Relaxed structures: InGaAlP3

In InGaAlP3, every In atom was replaced by B, As, Sb or Tl. Each began in the structure of InGaAlP3, and the atoms and the lattice relaxed within its symmetry.

BGaAlP3 (Imm2), relaxed in PBE (VASP):
{"group": "Imm2", "cell": {"a": 3.617, "b": 3.634, "c": 16.028}, "sites": [["Al", "2a", 0, 0, 0.007], ["B", "2a", 0, 0, 0.6672], ["Ga", "2a", 0, 0, 0.3254], ["P", "2b", 0, 0.5, 0.2339], ["P", "2b", 0, 0.5, 0.6002], ["P", "2b", 0, 0.5, 0.9165]]}

SbGaAlP3 (Imm2), unstable to distortion according to a learned potential, relaxed in PBE (VASP):
{"group": "Imm2", "cell": {"a": 3.968, "b": 3.98, "c": 18.224}, "sites": [["Al", "2b", 0, 0.5, 0.0092], ["Ga", "2b", 0, 0.5, 0.6567], ["P", "2a", 0, 0, 0.2312], ["P", "2a", 0, 0, 0.5826], ["P", "2a", 0, 0, 0.9371], ["Sb", "2b", 0, 0.5, 0.3333]]}

TlGaAlP3 (Imm2), relaxed in PBE (VASP):
{"group": "Imm2", "cell": {"a": 4.01, "b": 4.019, "c": 17.201}, "sites": [["Al", "2a", 0, 0, 0.0052], ["Ga", "2a", 0, 0, 0.661], ["P", "2b", 0, 0.5, 0.238], ["P", "2b", 0, 0.5, 0.5826], ["P", "2b", 0, 0.5, 0.9298], ["Tl", "2a", 0, 0, 0.3335]]}

AsGaAlP3 (Imm2), held on the lattice of InGaAlP3, relaxed in PBE (VASP):
{"group": "Imm2", "cell": {"a": 3.99, "b": 3.996, "c": 17.001}, "sites": [["Al", "2b", 0, 0.5, 0.0035], ["As", "2b", 0, 0.5, 0.3335], ["Ga", "2b", 0, 0.5, 0.6623], ["P", "2a", 0, 0, 0.242], ["P", "2a", 0, 0, 0.5824], ["P", "2a", 0, 0, 0.9263]]}
